Relaxed structures: Ba2BiTaO6

Biaxial strain was applied to Ba2BiTaO6 in the (010) plane. Positive strain is tensile. The atoms and the rest of the lattice relaxed, so that the only stress is the imposed one.

Ba2BiTaO6 (C2/m), -3% biaxial strain in the (010) plane, relaxed in HSE06 (VASP):
{"group": "C2/m", "cell": {"a": 10.126, "b": 6.194, "c": 5.911, "beta": 125.26}, "sites": [["Ba", "4i", 0.2497, 0.5, 0.2574], ["Bi", "2a", 0, 0, 0], ["O", "4i", 0.2309, 0.5, 0.8013], ["O", "8j", 0.0372, 0.272, 0.3052], ["Ta", "2d", 0, 0.5, 0.5]]}

Ba2BiTaO6 (C2/m), -3% biaxial strain in the (010) plane, relaxed in PBEsol (VASP):
{"group": "C2/m", "cell": {"a": 10.079, "b": 6.172, "c": 5.906, "beta": 125.2}, "sites": [["Ba", "4i", 0.2494, 0, 0.7403], ["Bi", "2a", 0, 0, 0], ["O", "4i", 0.2307, 0.5, 0.8079], ["O", "8j", 0.0414, 0.2711, 0.3098], ["Ta", "2d", 0, 0.5, 0.5]]}

Ba2BiTaO6 (C2/m), -3% biaxial strain in the (010) plane, relaxed in r2SCAN (VASP):
{"group": "C2/m", "cell": {"a": 10.153, "b": 6.208, "c": 5.932, "beta": 125.28}, "sites": [["Ba", "4i", 0.25, 0.5, 0.257], ["Bi", "2a", 0, 0, 0], ["O", "4i", 0.231, 0.5, 0.8002], ["O", "8j", 0.0365, 0.2719, 0.3044], ["Ta", "2d", 0, 0.5, 0.5]]}

Ba2BiTaO6 (C2/m), -1.5% biaxial strain in the (010) plane, relaxed in HSE06 (VASP):
{"group": "C2/m", "cell": {"a": 10.282, "b": 6.114, "c": 6.002, "beta": 125.26}, "sites": [["Ba", "4i", 0.2499, 0, 0.7435], ["Bi", "2a", 0, 0, 0], ["O", "4i", 0.2299, 0.5, 0.7981], ["O", "8j", 0.0366, 0.2699, 0.3069], ["Ta", "2d", 0, 0.5, 0.5]]}

Ba2BiTaO6 (C2/m), -1.5% biaxial strain in the (010) plane, relaxed in PBEsol (VASP):
{"group": "C2/m", "cell": {"a": 10.234, "b": 6.089, "c": 5.998, "beta": 125.2}, "sites": [["Ba", "4i", 0.2493, 0, 0.7415], ["Bi", "2a", 0, 0, 0], ["O", "4i", 0.2297, 0.5, 0.8048], ["O", "8j", 0.0411, 0.269, 0.3117], ["Ta", "2d", 0, 0.5, 0.5]]}

Ba2BiTaO6 (C2/m), -1.5% biaxial strain in the (010) plane, relaxed in r2SCAN (VASP):
{"group": "C2/m", "cell": {"a": 10.31, "b": 6.128, "c": 6.023, "beta": 125.28}, "sites": [["Ba", "4i", 0.2498, 0, 0.744], ["Bi", "2a", 0, 0, 0], ["O", "4i", 0.23, 0.5, 0.7971], ["O", "8j", 0.036, 0.2698, 0.3062], ["Ta", "2d", 0, 0.5, 0.5]]}

Ba2BiTaO6 (C2/m), +1.5% biaxial strain in the (010) plane, relaxed in HSE06 (VASP):
{"group": "C2/m", "cell": {"a": 10.595, "b": 5.963, "c": 6.185, "beta": 125.26}, "sites": [["Ba", "4i", 0.2468, 0, 0.7424], ["Bi", "2a", 0, 0, 0], ["O", "4i", 0.2276, 0.5, 0.7909], ["O", "8j", 0.0347, 0.2654, 0.3093], ["Ta", "2d", 0, 0.5, 0.5]]}

Ba2BiTaO6 (C2/m), +1.5% biaxial strain in the (010) plane, relaxed in PBEsol (VASP):
{"group": "C2/m", "cell": {"a": 10.546, "b": 5.933, "c": 6.18, "beta": 125.2}, "sites": [["Ba", "4i", 0.2472, 0, 0.7413], ["Bi", "2a", 0, 0, 0], ["O", "4i", 0.2274, 0.5, 0.7981], ["O", "8j", 0.0396, 0.2645, 0.3146], ["Ta", "2d", 0, 0.5, 0.5]]}

Ba2BiTaO6 (C2/m), +1.5% biaxial strain in the (010) plane, relaxed in r2SCAN (VASP):
{"group": "C2/m", "cell": {"a": 10.624, "b": 5.975, "c": 6.207, "beta": 125.28}, "sites": [["Ba", "4i", 0.2473, 0, 0.7433], ["Bi", "2a", 0, 0, 0], ["O", "4i", 0.2278, 0.5, 0.7905], ["O", "8j", 0.0344, 0.2653, 0.3091], ["Ta", "2d", 0, 0.5, 0.5]]}

Ba2BiTaO6 (C2/m), +3% biaxial strain in the (010) plane, relaxed in HSE06 (VASP):
{"group": "C2/m", "cell": {"a": 10.752, "b": 5.892, "c": 6.276, "beta": 125.26}, "sites": [["Ba", "4i", 0.2438, 0, 0.7405], ["Bi", "2a", 0, 0, 0], ["O", "4i", 0.2265, 0.5, 0.7861], ["O", "8j", 0.0328, 0.263, 0.3097], ["Ta", "2d", 0, 0.5, 0.5]]}

Ba2BiTaO6 (C2/m), +3% biaxial strain in the (010) plane, relaxed in PBEsol (VASP):
{"group": "C2/m", "cell": {"a": 10.702, "b": 5.862, "c": 6.272, "beta": 125.2}, "sites": [["Ba", "4i", 0.2448, 0, 0.7398], ["Bi", "2a", 0, 0, 0], ["O", "4i", 0.2263, 0.5, 0.7938], ["O", "8j", 0.038, 0.2621, 0.3152], ["Ta", "2d", 0, 0.5, 0.5]]}

Ba2BiTaO6 (C2/m), +3% biaxial strain in the (010) plane, relaxed in r2SCAN (VASP):
{"group": "C2/m", "cell": {"a": 10.781, "b": 5.904, "c": 6.299, "beta": 125.28}, "sites": [["Ba", "4i", 0.2448, 0, 0.7418], ["Bi", "2a", 0, 0, 0], ["O", "4i", 0.2266, 0.5, 0.786], ["O", "8j", 0.0327, 0.2629, 0.3096], ["Ta", "2d", 0, 0.5, 0.5]]}

Ba2BiTaO6 (C2/m), +3% biaxial strain in the (010) plane, other dimensions held, relaxed in HSE06 (VASP):
{"group": "C2/m", "cell": {"a": 10.752, "b": 6.037, "c": 6.276, "beta": 125.26}, "sites": [["Ba", "4i", 0.2445, 0, 0.7401], ["Bi", "2a", 0, 0, 0], ["O", "4i", 0.2266, 0.5, 0.7842], ["O", "8j", 0.0315, 0.2658, 0.3076], ["Ta", "2d", 0, 0.5, 0.5]]}

Ba2BiTaO6 (C2/m), +3% biaxial strain in the (010) plane, other dimensions held, relaxed in PBEsol (VASP):
{"group": "C2/m", "cell": {"a": 10.702, "b": 6.01, "c": 6.272, "beta": 125.2}, "sites": [["Ba", "4i", 0.2451, 0, 0.7387], ["Bi", "2a", 0, 0, 0], ["O", "4i", 0.2264, 0.5, 0.7924], ["O", "8j", 0.037, 0.265, 0.3135], ["Ta", "2d", 0, 0.5, 0.5]]}

Ba2BiTaO6 (C2/m), +3% biaxial strain in the (010) plane, other dimensions held, relaxed in r2SCAN (VASP):
{"group": "C2/m", "cell": {"a": 10.781, "b": 6.049, "c": 6.299, "beta": 125.28}, "sites": [["Ba", "4i", 0.2453, 0, 0.7413], ["Bi", "2a", 0, 0, 0], ["O", "4i", 0.2267, 0.5, 0.7843], ["O", "8j", 0.0315, 0.2658, 0.3076], ["Ta", "2d", 0, 0.5, 0.5]]}
